Relaxed structures: ZrTa2Pt2Se10

In ZrTa2Pt2Se10, one Pt atom in 6 (site 2 of 2) was replaced by Sb or Bi. All runs used one cell of 45 atoms, in which the atoms and the lattice relaxed.

ZrTa2Pt2Se10 (P3m1), relaxed in r2SCAN+D3(BJ):
{"group": "P3m1", "cell": {"a": 3.639, "c": 29.691}, "sites": [["Pt", "1a", 0, 0, 0.4057], ["Pt", "1a", 0, 0, 0.5928], ["Se", "1b", "1/3", "2/3", 0.1552], ["Se", "1b", "1/3", "2/3", 0.3603], ["Se", "1b", "1/3", "2/3", 0.5476], ["Se", "1b", "1/3", "2/3", 0.7374], ["Se", "1b", "1/3", "2/3", 0.9485], ["Se", "1c", "2/3", "1/3", 0.0538], ["Se", "1c", "2/3", "1/3", 0.2606], ["Se", "1c", "2/3", "1/3", 0.4509], ["Se", "1c", "2/3", "1/3", 0.6382], ["Se", "1c", "2/3", "1/3", 0.8475], ["Ta", "1a", 0, 0, 0.0011], ["Ta", "1a", 0, 0, 0.208], ["Zr", "1a", 0, 0, 0.7924]]}

ZrTa2Pt2Se10 (P3m1), relaxed in rVV10:
{"group": "P3m1", "cell": {"a": 3.705, "c": 29.586}, "sites": [["Pt", "1a", 0, 0, 0.4081], ["Pt", "1a", 0, 0, 0.5932], ["Se", "1b", "1/3", "2/3", 0.1524], ["Se", "1b", "1/3", "2/3", 0.3614], ["Se", "1b", "1/3", "2/3", 0.5467], ["Se", "1b", "1/3", "2/3", 0.7377], ["Se", "1b", "1/3", "2/3", 0.9452], ["Se", "1c", "2/3", "1/3", 0.0525], ["Se", "1c", "2/3", "1/3", 0.2642], ["Se", "1c", "2/3", "1/3", 0.4546], ["Se", "1c", "2/3", "1/3", 0.64], ["Se", "1c", "2/3", "1/3", 0.8452], ["Ta", "1a", 0, 0, 0.7914], ["Ta", "1a", 0, 0, 0.9989], ["Zr", "1a", 0, 0, 0.2083]]}

Sb substituting for Pt (site 2 of 2) in ZrTa2Pt2Se10 (P3m1), 1 in 6, relaxed in r2SCAN+D3(BJ):
{"group": "P31m", "cell": {"a": 6.306, "c": 30.044}, "sites": [["Pt", "1a", 0, 0, 0.4028], ["Pt", "2b", "1/3", "2/3", 0.4033], ["Pt", "2b", "1/3", "2/3", 0.5945], ["Sb", "1a", 0, 0, 0.5951], ["Se", "3c", 0, 0.3321, 0.4479], ["Se", "3c", 0, 0.3333, 0.2607], ["Se", "3c", 0, 0.3333, 0.0521], ["Se", "3c", 0, 0.334, 0.8478], ["Se", "3c", 0, 0.3578, 0.6435], ["Se", "3c", 0, 0.6459, 0.5458], ["Se", "3c", 0, 0.6659, 0.3584], ["Se", "3c", 0, 0.6666, 0.152], ["Se", "3c", 0, 0.6667, 0.948], ["Se", "3c", 0, 0.6676, 0.7437], ["Ta", "1a", 0, 0, 0.0001], ["Ta", "1a", 0, 0, 0.7961], ["Ta", "2b", "1/3", "2/3", 0.0001], ["Ta", "2b", "1/3", "2/3", 0.7956], ["Zr", "1a", 0, 0, 0.2063], ["Zr", "2b", "1/3", "2/3", 0.2063]]}

Sb substituting for Pt (site 2 of 2) in ZrTa2Pt2Se10 (P3m1), 1 in 6, relaxed in rVV10:
{"group": "P31m", "cell": {"a": 6.423, "c": 29.963}, "sites": [["Pt", "1a", 0, 0, 0.4037], ["Pt", "2b", "1/3", "2/3", 0.4042], ["Pt", "2b", "1/3", "2/3", 0.5932], ["Sb", "1a", 0, 0, 0.5946], ["Se", "3c", 0, 0.3321, 0.45], ["Se", "3c", 0, 0.3333, 0.262], ["Se", "3c", 0, 0.3333, 0.0531], ["Se", "3c", 0, 0.334, 0.8484], ["Se", "3c", 0, 0.3602, 0.644], ["Se", "3c", 0, 0.6461, 0.5433], ["Se", "3c", 0, 0.6661, 0.358], ["Se", "3c", 0, 0.6666, 0.1517], ["Se", "3c", 0, 0.6667, 0.9471], ["Se", "3c", 0, 0.6678, 0.7424], ["Ta", "1a", 0, 0, 0.0001], ["Ta", "1a", 0, 0, 0.7957], ["Ta", "2b", "1/3", "2/3", 0.0001], ["Ta", "2b", "1/3", "2/3", 0.7952], ["Zr", "1a", 0, 0, 0.2068], ["Zr", "2b", "1/3", "2/3", 0.2068]]}

Bi substituting for Pt (site 2 of 2) in ZrTa2Pt2Se10 (P3m1), 1 in 6, relaxed in r2SCAN+D3(BJ):
{"group": "P31m", "cell": {"a": 6.321, "c": 30.186}, "sites": [["Bi", "1a", 0, 0, 0.5954], ["Pt", "1a", 0, 0, 0.4011], ["Pt", "2b", "1/3", "2/3", 0.4017], ["Pt", "2b", "1/3", "2/3", 0.5944], ["Se", "3c", 0, 0.3315, 0.4459], ["Se", "3c", 0, 0.3333, 0.2596], ["Se", "3c", 0, 0.3333, 0.0523], ["Se", "3c", 0, 0.334, 0.8492], ["Se", "3c", 0, 0.3716, 0.6447], ["Se", "3c", 0, 0.6342, 0.5447], ["Se", "3c", 0, 0.6655, 0.3571], ["Se", "3c", 0, 0.6666, 0.1516], ["Se", "3c", 0, 0.6667, 0.9489], ["Se", "3c", 0, 0.6678, 0.7459], ["Ta", "1a", 0, 0, 0.0007], ["Ta", "1a", 0, 0, 0.7978], ["Ta", "2b", "1/3", "2/3", 0.0007], ["Ta", "2b", "1/3", "2/3", 0.7974], ["Zr", "1a", 0, 0, 0.2057], ["Zr", "2b", "1/3", "2/3", 0.2057]]}

Bi substituting for Pt (site 2 of 2) in ZrTa2Pt2Se10 (P3m1), 1 in 6, relaxed in rVV10:
{"group": "P31m", "cell": {"a": 6.437, "c": 30.05}, "sites": [["Bi", "1a", 0, 0, 0.5952], ["Pt", "1a", 0, 0, 0.4027], ["Pt", "2b", "1/3", "2/3", 0.4033], ["Pt", "2b", "1/3", "2/3", 0.5919], ["Se", "3c", 0, 0.3319, 0.4488], ["Se", "3c", 0, 0.3333, 0.2614], ["Se", "3c", 0, 0.3333, 0.0534], ["Se", "3c", 0, 0.3342, 0.8495], ["Se", "3c", 0, 0.3764, 0.6442], ["Se", "3c", 0, 0.6396, 0.5413], ["Se", "3c", 0, 0.6659, 0.3573], ["Se", "3c", 0, 0.6667, 0.1517], ["Se", "3c", 0, 0.6667, 0.948], ["Se", "3c", 0, 0.6681, 0.7441], ["Ta", "1a", 0, 0, 0.0008], ["Ta", "1a", 0, 0, 0.7972], ["Ta", "2b", "1/3", "2/3", 0.0008], ["Ta", "2b", "1/3", "2/3", 0.7966], ["Zr", "1a", 0, 0, 0.2066], ["Zr", "2b", "1/3", "2/3", 0.2066]]}
